Relaxed structures: TeO2

A uniaxial stress strained TeO2 along [001]. Positive strain is tensile. The atoms and the rest of the lattice relaxed, so that the only stress is the imposed one.

TeO2 (Pbca), relaxed in HSE06+D3 (VASP):
{"group": "Pbca", "cell": {"a": 5.458, "b": 5.593, "c": 12.339}, "sites": [["O", "8c", 0.1381, 0.1665, 0.9719], ["O", "8c", 0.2208, 0.0887, 0.6629], ["Te", "8c", 0.0261, 0.1193, 0.1152]]}

TeO2 (Pbca), relaxed in rev-vdW-DF2 (VASP):
{"group": "Pbca", "cell": {"a": 5.4, "b": 5.719, "c": 11.776}, "sites": [["O", "8c", 0.1472, 0.164, 0.9684], ["O", "8c", 0.2164, 0.0768, 0.6747], ["Te", "8c", 0.0187, 0.1291, 0.1213]]}

TeO2 (Pbca), relaxed in r2SCAN+D3(BJ) (VASP):
{"group": "Pbca", "cell": {"a": 5.341, "b": 5.618, "c": 12.151}, "sites": [["O", "8c", 0.1418, 0.1674, 0.9719], ["O", "8c", 0.2152, 0.0822, 0.6666], ["Te", "8c", 0.02, 0.123, 0.1177]]}

TeO2 (Pbca), -1.6% uniaxial strain along [001], relaxed in HSE06+D3 (VASP):
{"group": "Pbca", "cell": {"a": 5.491, "b": 5.597, "c": 12.152}, "sites": [["O", "8c", 0.1376, 0.1661, 0.971], ["O", "8c", 0.2225, 0.0889, 0.6649], ["Te", "8c", 0.0266, 0.1195, 0.1166]]}

TeO2 (Pbca), -1.6% uniaxial strain along [001], relaxed in rev-vdW-DF2 (VASP):
{"group": "Pbca", "cell": {"a": 5.458, "b": 5.722, "c": 11.587}, "sites": [["O", "8c", 0.1456, 0.1638, 0.967], ["O", "8c", 0.2191, 0.0764, 0.6766], ["Te", "8c", 0.0194, 0.1296, 0.1227]]}

TeO2 (Pbca), -1.6% uniaxial strain along [001], relaxed in r2SCAN+D3(BJ) (VASP):
{"group": "Pbca", "cell": {"a": 5.395, "b": 5.62, "c": 11.962}, "sites": [["O", "8c", 0.1404, 0.1675, 0.9706], ["O", "8c", 0.2176, 0.0822, 0.6684], ["Te", "8c", 0.0211, 0.1238, 0.119]]}

TeO2 (Pbca), -0.8% uniaxial strain along [001], relaxed in HSE06+D3 (VASP):
{"group": "Pbca", "cell": {"a": 5.478, "b": 5.593, "c": 12.251}, "sites": [["O", "8c", 0.1375, 0.1665, 0.9714], ["O", "8c", 0.2216, 0.0885, 0.6638], ["Te", "8c", 0.0265, 0.1194, 0.1158]]}

TeO2 (Pbca), -0.8% uniaxial strain along [001], relaxed in rev-vdW-DF2 (VASP):
{"group": "Pbca", "cell": {"a": 5.428, "b": 5.721, "c": 11.681}, "sites": [["O", "8c", 0.1464, 0.1639, 0.9677], ["O", "8c", 0.2177, 0.0767, 0.6757], ["Te", "8c", 0.0191, 0.1293, 0.122]]}

TeO2 (Pbca), -0.8% uniaxial strain along [001], relaxed in r2SCAN+D3(BJ) (VASP):
{"group": "Pbca", "cell": {"a": 5.361, "b": 5.621, "c": 12.059}, "sites": [["O", "8c", 0.1414, 0.1673, 0.9713], ["O", "8c", 0.2163, 0.0823, 0.6675], ["Te", "8c", 0.0204, 0.1234, 0.1184]]}

TeO2 (Pbca), +0.8% uniaxial strain along [001], relaxed in HSE06+D3 (VASP):
{"group": "Pbca", "cell": {"a": 5.443, "b": 5.59, "c": 12.448}, "sites": [["O", "8c", 0.1384, 0.1666, 0.9724], ["O", "8c", 0.2203, 0.0889, 0.6618], ["Te", "8c", 0.0259, 0.1188, 0.1144]]}

TeO2 (Pbca), +0.8% uniaxial strain along [001], relaxed in rev-vdW-DF2 (VASP):
{"group": "Pbca", "cell": {"a": 5.373, "b": 5.717, "c": 11.869}, "sites": [["O", "8c", 0.1479, 0.1641, 0.9691], ["O", "8c", 0.2151, 0.0769, 0.6737], ["Te", "8c", 0.0183, 0.1288, 0.1206]]}

TeO2 (Pbca), +0.8% uniaxial strain along [001], relaxed in r2SCAN+D3(BJ) (VASP):
{"group": "Pbca", "cell": {"a": 5.311, "b": 5.618, "c": 12.253}, "sites": [["O", "8c", 0.1427, 0.1674, 0.9725], ["O", "8c", 0.2138, 0.0821, 0.6655], ["Te", "8c", 0.0195, 0.1228, 0.117]]}

TeO2 (Pbca), +1.6% uniaxial strain along [001], relaxed in HSE06+D3 (VASP):
{"group": "Pbca", "cell": {"a": 5.43, "b": 5.589, "c": 12.547}, "sites": [["O", "8c", 0.1387, 0.1666, 0.9728], ["O", "8c", 0.2198, 0.0891, 0.6607], ["Te", "8c", 0.0257, 0.1185, 0.1136]]}

TeO2 (Pbca), +1.6% uniaxial strain along [001], relaxed in rev-vdW-DF2 (VASP):
{"group": "Pbca", "cell": {"a": 5.347, "b": 5.716, "c": 11.964}, "sites": [["O", "8c", 0.1485, 0.1642, 0.9697], ["O", "8c", 0.2137, 0.0768, 0.6726], ["Te", "8c", 0.018, 0.1286, 0.12]]}

TeO2 (Pbca), +1.6% uniaxial strain along [001], relaxed in r2SCAN+D3(BJ) (VASP):
{"group": "Pbca", "cell": {"a": 5.287, "b": 5.617, "c": 12.351}, "sites": [["O", "8c", 0.1433, 0.1673, 0.973], ["O", "8c", 0.2126, 0.0819, 0.6645], ["Te", "8c", 0.019, 0.1226, 0.1163]]}

TeO2 (Pbca), +1.6% uniaxial strain along [001], other dimensions held, relaxed in HSE06+D3 (VASP):
{"group": "Pbca", "cell": {"a": 5.471, "b": 5.59, "c": 12.547}, "sites": [["O", "8c", 0.1373, 0.1669, 0.9725], ["O", "8c", 0.2205, 0.0894, 0.6604], ["Te", "8c", 0.027, 0.1182, 0.1135]]}

TeO2 (Pbca), +1.6% uniaxial strain along [001], other dimensions held, relaxed in rev-vdW-DF2 (VASP):
{"group": "Pbca", "cell": {"a": 5.4, "b": 5.719, "c": 11.964}, "sites": [["O", "8c", 0.1472, 0.1642, 0.9694], ["O", "8c", 0.2155, 0.0777, 0.6725], ["Te", "8c", 0.0199, 0.128, 0.1198]]}

TeO2 (Pbca), +1.6% uniaxial strain along [001], other dimensions held, relaxed in r2SCAN+D3(BJ) (VASP):
{"group": "Pbca", "cell": {"a": 5.342, "b": 5.616, "c": 12.351}, "sites": [["O", "8c", 0.1422, 0.1673, 0.9728], ["O", "8c", 0.2153, 0.0838, 0.6646], ["Te", "8c", 0.0208, 0.1218, 0.1162]]}
